Computed properties of Pb6CdTe7 (I4/mmm)

The starting structure is that of PbTe (Fm-3m), with 1/7 of the Pb replaced by Cd in one ordered arrangement.

The DFT code relaxed the cell in HSE06, with the DFT code's soft PAW datasets, plane waves to 420 eV, Gaussian smearing of 0.02 eV. That geometry also served for the hybrid HISS+SOC. A copy was also relaxed with r2SCAN.

Computing times, on virtual CPUs of a shared AMD EPYC server
Method | k-points | One run
HSE06 | 6×6×6 | 64 s on 16 CPUs
r2SCAN | 6×6×6 | 75 s on 2 CPUs
HISS+SOC | 3×3×3 | 1.9 min on 16 CPUs
One run is the wall time to compute the 14-atom cell from scratch, at fixed geometry with those k-points, plus any analysis of its bands, orbitals and charges, which differs between methods.

HISS is a doubly range-separated hybrid on PBE, with exact exchange only at middle range.

The crystal is tetragonal (I4/mmm). Its primitive cell in POSCAR format:
Pb6CdTe7
1.0
0 -4.583 0
-4.583 0 0
2.2915 -2.2915 -22.4961
Cd Te Pb
1 7 6
Direct
0.5 0.5 0
0.5665 0.4335 0.867
0 0 0
0.4335 0.5665 0.133
0.8578 0.1422 0.2843
0.2868 0.7132 0.4264
0.7132 0.2868 0.5736
0.1422 0.8578 0.7157
0.9309 0.0691 0.1381
0.3585 0.6415 0.283
0.7864 0.2136 0.4271
0.2136 0.7864 0.5729
0.6415 0.3585 0.717
0.0691 0.9309 0.8619

Cd has 6 Te at 2.99 to 3.24 Å.

Property | HSE06 | r2SCAN | HISS+SOC
Band gap (eV) | 0.89 | 0.71 | 0.37
Formation energy (eV/atom) | −0.449 | −0.485 | n/a
Volume per atom (Å³) | 33.75 | 34.00 | n/a
Harmonic-mean electron mass (m_e) | n/a | 0.191 | n/a
Harmonic-mean hole mass (m_e) | n/a | 0.22 | n/a

In HSE06 the gap is indirect. The tight-binding model GFN1-xTB disagrees on the volume per atom, giving 30.09 Å³.

At 0 K, PBEsol in a DFT program finds it unstable, with imaginary vibration at the zone centre (down to 42i cm⁻¹).